Relaxed structures: Sn3Ge7Si2

In Sn3Ge7Si2, one Ge atom in 21 (site 3 of 7) was replaced by Al or As. All runs used one cell of 36 atoms, in which the atoms and the lattice relaxed.

Al substituting for Ge (site 3 of 7) in Sn3Ge7Si2 (Cm), 1 in 21, relaxed in r2SCAN:
36
Lattice="-6.8968 -6.1767 0.0214 -6.8968 6.1767 0.0214 5.0488 0 -10.652" pbc="T T T"
Ge 4.981 0 -10.551
Ge -1.884 -2.08 -10.529
Ge -1.884 2.08 -10.529
Ge -4.319 -2.05 -10.309
Ge 2.546 0 -10.319
Ge -4.319 2.05 -10.309
Sn 1.835 -2.079 -8.843
Sn -5.048 0 -8.797
Sn 1.835 2.079 -8.843
Ge -0.766 -2.071 -8.375
Ge -7.665 0 -8.364
Ge -0.766 2.071 -8.375
Al -1.339 0 -7.161
Ge -1.313 -4.123 -7.143
Ge -1.313 4.123 -7.143
Ge -3.699 -4.117 -6.496
Ge -3.706 0 -6.475
Ge -3.699 4.117 -6.496
Si -4.247 -2.055 -5.24
Si -11.113 0 -5.205
Si -4.247 2.055 -5.24
Sn 0.093 0 -4.958
Sn -6.831 -2.077 -4.88
Sn -6.831 2.077 -4.88
Ge -0.728 -2.027 -3.534
Ge -7.604 0 -3.499
Ge -0.728 2.027 -3.534
Si -3.098 -2.054 -3.144
Si -9.97 0 -3.119
Si -3.098 2.054 -3.144
Ge -10.52 -2.057 -1.866
Ge -3.633 0 -1.884
Ge -10.52 2.057 -1.866
Sn -6.22 -4.125 -1.32
Sn -6.213 0 -1.287
Sn -6.22 4.125 -1.32

Al substituting for Ge (site 3 of 7) in Sn3Ge7Si2 (Cm), 1 in 21, relaxed in PBEsol:
36
Lattice="-6.8856 -6.1646 0.0228 -6.8856 6.1646 0.0228 5.0428 0 -10.6344" pbc="T T T"
Ge -1.877 -2.078 -10.51
Ge 4.976 0 -10.534
Ge -1.877 2.078 -10.51
Ge -4.311 -2.045 -10.291
Ge 2.54 0 -10.302
Ge -4.311 2.045 -10.291
Sn 1.835 -2.076 -8.826
Sn -5.036 0 -8.777
Sn 1.835 2.076 -8.826
Ge -0.76 -2.068 -8.356
Ge -0.76 2.068 -8.356
Ge -7.647 0 -8.345
Ge -1.308 -4.116 -7.126
Al -1.337 0 -7.149
Ge -1.308 4.116 -7.126
Ge -3.692 -4.109 -6.482
Ge -3.7 0 -6.458
Ge -3.692 4.109 -6.482
Si -4.242 -2.053 -5.231
Si -11.092 0 -5.195
Si -4.242 2.053 -5.231
Sn 0.1 0 -4.956
Sn -6.817 -2.075 -4.867
Sn -6.817 2.075 -4.867
Ge -0.73 -2.018 -3.53
Ge -7.59 0 -3.489
Ge -0.73 2.018 -3.53
Si -3.098 -2.05 -3.139
Si -9.955 0 -3.113
Si -3.098 2.05 -3.139
Ge -10.503 -2.053 -1.865
Ge -3.629 0 -1.884
Ge -10.503 2.053 -1.865
Sn -6.208 -4.119 -1.321
Sn -6.201 0 -1.282
Sn -6.208 4.119 -1.321

As substituting for Ge (site 3 of 7) in Sn3Ge7Si2 (Cm), 1 in 21, relaxed in r2SCAN:
36
Lattice="-6.879 -6.2591 0.0047 -6.879 6.2591 0.0047 5.0102 0 -10.5755" pbc="T T T"
Ge -1.928 -2.083 -10.487
Ge 4.96 0 -10.492
Ge -1.928 2.083 -10.487
Ge 2.517 0 -10.254
Ge -4.369 -2.092 -10.248
Ge -4.369 2.092 -10.248
Sn 1.832 -2.081 -8.794
Sn -5.056 0 -8.81
Sn 1.832 2.081 -8.794
Ge -0.781 -2.149 -8.342
Ge -7.664 0 -8.332
Ge -0.781 2.149 -8.342
Ge -1.331 -4.199 -7.086
As -1.324 0 -7.112
Ge -1.331 4.199 -7.086
Ge -3.712 -4.176 -6.461
Ge -3.742 0 -6.457
Ge -3.712 4.176 -6.461
Si -4.205 -2.096 -5.22
Si -11.1 0 -5.229
Si -4.205 2.096 -5.22
Sn -6.801 -2.07 -4.872
Sn -6.801 2.07 -4.872
Sn 0.069 0 -4.827
Ge -0.731 -2.11 -3.52
Ge -7.609 0 -3.505
Ge -0.731 2.11 -3.52
Si -3.097 -2.09 -3.119
Si -9.984 0 -3.12
Si -3.097 2.09 -3.119
Ge -10.505 -2.085 -1.891
Ge -3.622 0 -1.898
Ge -10.505 2.085 -1.891
Sn -6.206 -4.174 -1.293
Sn -6.206 0 -1.293
Sn -6.206 4.174 -1.293

As substituting for Ge (site 3 of 7) in Sn3Ge7Si2 (Cm), 1 in 21, relaxed in PBEsol:
36
Lattice="-6.8697 -6.2428 0.0056 -6.8697 6.2428 0.0056 5.0048 0 -10.558" pbc="T T T"
Ge -1.928 -2.075 -10.471
Ge 4.955 0 -10.475
Ge -1.928 2.075 -10.471
Ge -4.368 -2.087 -10.231
Ge 2.514 0 -10.24
Ge -4.368 2.087 -10.231
Sn 1.832 -2.072 -8.775
Sn -5.049 0 -8.791
Sn 1.832 2.072 -8.775
Ge -0.776 -2.135 -8.328
Ge -7.651 0 -8.314
Ge -0.776 2.135 -8.328
Ge -1.328 -4.184 -7.07
As -1.318 0 -7.093
Ge -1.328 4.184 -7.07
Ge -3.708 -4.165 -6.446
Ge -3.737 0 -6.445
Ge -3.708 4.165 -6.446
Si -4.197 -2.09 -5.21
Si -11.085 0 -5.219
Si -4.197 2.09 -5.21
Sn -6.783 -2.063 -4.863
Sn -6.783 2.063 -4.863
Sn 0.074 0 -4.815
Ge -0.73 -2.108 -3.512
Ge -7.603 0 -3.501
Ge -0.73 2.108 -3.512
Si -3.095 -2.084 -3.114
Si -9.976 0 -3.115
Si -3.095 2.084 -3.114
Ge -10.491 -2.08 -1.893
Ge -3.618 0 -1.9
Ge -10.491 2.08 -1.893
Sn -6.194 -4.162 -1.29
Sn -6.196 0 -1.296
Sn -6.194 4.162 -1.29
